Crystal record: YbCo4Cd (F-43m)

This crystal was built from YbNi4Cd (F-43m) by replacing Ni by Co.

We optimised the atoms and lattice with plane-wave PBEsol in our DFT code, keeping the symmetry. We then ran PBEsol+SOC (VASP) on the result. For comparison we relaxed it with the machine-learned potential SevenNet-l3i5 and r2SCAN (our DFT code).

Computing times, on virtual CPUs of a shared Intel Xeon server
Method | k-points | One run
PBEsol (our DFT code) | 9×9×9 | 3.2 min on 2 CPUs
PBEsol+SOC (VASP) | 9×9×9 | not given
r2SCAN (our DFT code) | 9×9×9 | 2.5 min on 4 CPUs
SevenNet-l3i5 | n/a | under 1 s on 1 CPU
One run is the wall time to compute the 6-atom cell from scratch, at fixed geometry with those k-points, plus any analysis of its bands, orbitals and charges, which differs between methods.

PBEsol+SOC: The 4f electrons are frozen in the core as in Yb2+, so there are no 4f levels or moments; the spins' axis needn't be the easy one; such a functional's orbital moments tend to be too small, by 30 to 50% in metallic Fe and Co and several times over in CoO. The density of states is a broadened average over interpolated bands, and can be 20% or more from the value at the Fermi level itself. The spins were started parallel, and another order may lie lower.

Property | PBEsol | PBEsol+SOC | SevenNet-l3i5 | r2SCAN
Formation energy (eV/atom) | −0.027 | n/a | −0.021 | −0.023
Spin moment per atom (μB) | 0.94 | 0.92 | n/a | 1.09
Volume per atom (Å³) | 13.72 | n/a | 14.44 | 14.31
Bulk modulus (GPa) | n/a | n/a | 104 | n/a
Density of states at E_F (states/eV per atom) | 1.41 | 1.24 | n/a | 0.99
Shear modulus (GPa) | n/a | n/a | 33 | n/a

It has no band gap in PBEsol, and the states at the Fermi level are mainly Co d. In VASP, PBEsol gives a density of states at E_F of 1.25 states/eV per atom.

At 0 K, PBEsol finds no imaginary vibration at the zone centre.

The crystal is cubic, F-43m (No. 216), with a = 6.906 Å. Its sites are Co 16e (0.125, 0.125, 0.625); Cd 4c (1/4, 1/4, 1/4); Yb 4a (0, 0, 0).